Computed properties of RhPt2Ge4 (C2/m)

The starting structure is a calculated one from the Alexandria database (agm003462609).

How was it computed?
Structure relaxed by r2SCAN in the program VASP. Relaxed separately: PBEsol (GPAW) and the machine-learned potential SevenNet-0.

Computing times, on virtual CPUs of a shared Intel Xeon server
Method | k-points | One run
r2SCAN (VASP) | 11×7×11 | not given
r2SCAN (GPAW) | 11×7×11 | 11 min on 8 CPUs
PBEsol (GPAW) | 11×7×11 | 3.4 min on 8 CPUs
SevenNet-0 | n/a | 1.6 s on 1 CPU
PBEsol+DMFT (w2dynamics) | 10×6×10 | not given
One run is the wall time to compute the 7-atom cell from scratch, at fixed geometry with those k-points, plus any analysis of its bands, orbitals and charges, which differs between methods. DMFT's k-points and times are for primitive cells, which can have fewer atoms, and one run covers its bands and all the iterations of its loop.

The density of states is a broadened average over interpolated bands, and can be 20% or more from the value at the Fermi level itself.

Where are the atoms?
{"space_group": "C2/m (No. 12)", "abc_angstrom": [12.223, 3.428, 6.26], "angles": [90, 116.05, 90], "sites": [["Ge", "4i", 0.0872, 0, 0.4446], ["Ge", "4i", 0.3593, 0, 0.0323], ["Rh", "2a", 0, 0, 0], ["Pt", "4i", 0.2591, 0, 0.3056]]}

What does the calculation predict?
Method | Formation energy (eV/atom) | Volume per atom (Å³) | Bulk modulus (GPa) | Density of states at E_F (states/eV per atom)
r2SCAN | −0.428 | 16.83 | n/a | 0.23
PBEsol | −0.468 | 16.53 | n/a | 0.25
SevenNet-0 | −0.454 | 17.03 | 114 | n/a

It has no band gap in r2SCAN. Dynamical mean-field theory (PBEsol+DMFT in w2dynamics; U = 4.5 eV and J = 0.67 eV on Rh d) describes the paramagnet at 600 K. Such results depend on U and J. The paramagnet is a Fermi liquid. It has a mass enhancement of 1.0 and no large unscreened d moment.

What is known of its stability?
At 0 K, SevenNet-0 finds a vibration that is very soft or unstable.